Cubic TaRu2Cu from first principles

TaRu2Cu was modelled from TaRu2Al (Fm-3m) by replacing Al by Cu.

The geometry is from r2SCAN (our DFT code, 500 eV cutoff) under symmetry constraints. Values from PBEsol (our DFT code) follow a separate relaxation.

Computing times, on virtual CPUs of a shared AMD EPYC server
Method | k-points | One run
r2SCAN (our DFT code) | 10×10×10 | 16 s on 1 CPU
PBEsol (our DFT code) | 10×10×10 | 14 s on 1 CPU
SCAN (VASP) | 10×10×10 | not given
HSE06 (our DFT code) | 8×8×8 | 32 s on 4 CPUs
PBEsol+DMFT (w2dynamics) | 18×18×18 | not given
One run is the wall time to compute the 4-atom cell from scratch, at fixed geometry with those k-points, plus any analysis of its bands, orbitals and charges, which differs between methods. DMFT's k-points and times are for primitive cells, which can have fewer atoms, and one run covers its bands and all the iterations of its loop.

A machine-learned potential finds that this structure, once disturbed, distorts and gains at least 20 meV per atom. The plasma energy is the unscreened one, from the bands' slopes on the Fermi surface, which was sampled on a fine grid of its own, and not on the k-mesh. It is not the plasmon's energy, which is shifted by transitions between bands. Among metals that have been measured, Drude fits to optical data mostly come within 10% of such values for simple and noble metals. They are up to about 40% lower for transition metals and their compounds, and lower still for strongly correlated ones. Spin-orbit coupling can matter with Ta: in tests on metals with 5d elements, it lowered the plasma energy by 5% typically and 17% at most. The product ρλ of resistivity and mean free path follows from the Fermi surface alone, which was sampled on a fine grid of its own, and not on the k-mesh. It assumes one mean free path λ for all electrons, and gives neither ρ nor λ by itself. The smaller it is, the less resistivity a thin film's or wire's surfaces add. As a guide to real films it is rough: among metals that have been measured, fits to resistivity against thickness match it for some, and are larger for most, at times tenfold. Spin-orbit coupling can matter with Ta: in tests on W and Pt, it raised ρλ by 10 to 25%.

The crystal is cubic (Fm-3m). Its primitive cell in extended XYZ format, in Å:
4
Lattice="0 3.048 3.048 3.048 0 3.048 3.048 3.048 0" pbc="T T T"
Cu 3.048 3.048 3.048
Ru 1.524 1.524 1.524
Ru 4.572 4.572 4.572
Ta 0 0 0

Formation energy (eV/atom): r2SCAN gives −0.129, PBEsol gives −0.077
Volume per atom (Å³): r2SCAN gives 14.16, PBEsol gives 13.96
Drude plasma energy (mean over directions), in eV: r2SCAN gives 5.44, PBEsol gives 5.44
Resistivity times mean free path, ρλ (mean over directions), in 10⁻¹⁶ Ω m²: r2SCAN gives 6.59, PBEsol gives 6.40

It has no band gap in r2SCAN, and the states at the Fermi level are mainly Ru d. It has none in HSE06 either. Dynamical mean-field theory (PBEsol+DMFT in w2dynamics; U = 4.7 eV and J = 0.62 eV on Ru d) describes the paramagnet at 600 K. Such results depend on U and J. The paramagnet is a Fermi liquid. It has a mass enhancement of 1.1 and no large unscreened d moment.

At 0 K, PBEsol finds no imaginary vibration at the zone centre, though the machine-learned potential PET-OMAD-S finds a vibration that is very soft or unstable.